Computed properties of In5AgCu (I4mm)

In5AgCu was derived from Ag6Cu (Immm) by replacing 83.3% of the Ag by Au in an ordered pattern, then replacing Au by In.

We optimised the atoms and lattice with plane-wave PBEsol, keeping the symmetry. For comparison we relaxed it with the hybrid HSE06 and the machine-learned potential MACE-MPA-0.

Computing times, on virtual CPUs of a shared Intel Xeon server
Method | k-points | One run
PBEsol | 12×12×12 | 5.4 min on 1 CPU
r2SCAN | 12×12×12 | 3.5 min on 2 CPUs
HISS | 10×10×10 | 1.9 min on 16 CPUs
HSE06 | 10×10×10 | 2.4 min on 16 CPUs
MACE-MPA-0 | n/a | under 1 s on 1 CPU
One run is the wall time to compute the 7-atom cell from scratch, at fixed geometry with those k-points, plus any analysis of its bands, orbitals and charges, which differs between methods.

The cell's proportions changed by 85% as it relaxed. A machine-learned potential finds that this structure, once disturbed, distorts and gains at least 26 meV per atom. HSE06 tends to make a metal's bands too wide and its moments too large, so a GGA is often nearer to measurement. The density of states is a broadened average over interpolated bands, and can be 20% or more from the value at the Fermi level itself.

The crystal is tetragonal (I4mm). Its primitive cell in POSCAR format:
In5AgCu
1.0
-3.1471 0 0
0 3.1471 0
1.5736 -1.5736 -15.0711
Cu In Ag
1 5 1
Direct
0.9984 0.9984 0.9968
0.8556 0.8556 0.7112
0.1391 0.1391 0.2782
0.7231 0.7231 0.4461
0.5545 0.5545 0.109
0.4408 0.4408 0.8816
0.2886 0.2886 0.5771

Property | Method and value
Formation energy (eV/atom) | PBEsol gives 0.043, HSE06 gives 0.021, MACE-MPA-0 gives 0.041
Volume per atom (Å³) | PBEsol gives 21.32, HSE06 gives 22.26, MACE-MPA-0 gives 22.89
Density of states at E_F (states/eV per atom) | PBEsol gives 0.43, HSE06 gives 0.38
Highest phonon at Γ (cm⁻¹) | PBEsol gives 131, MACE-MPA-0 gives 116

It has no band gap in PBEsol, and the states at the Fermi level are mainly In p and In s. It has none in HISS or HSE06 either.

At 0 K, PBEsol finds a vibration that is very soft or unstable. In PBEsol it is unstable against its elements.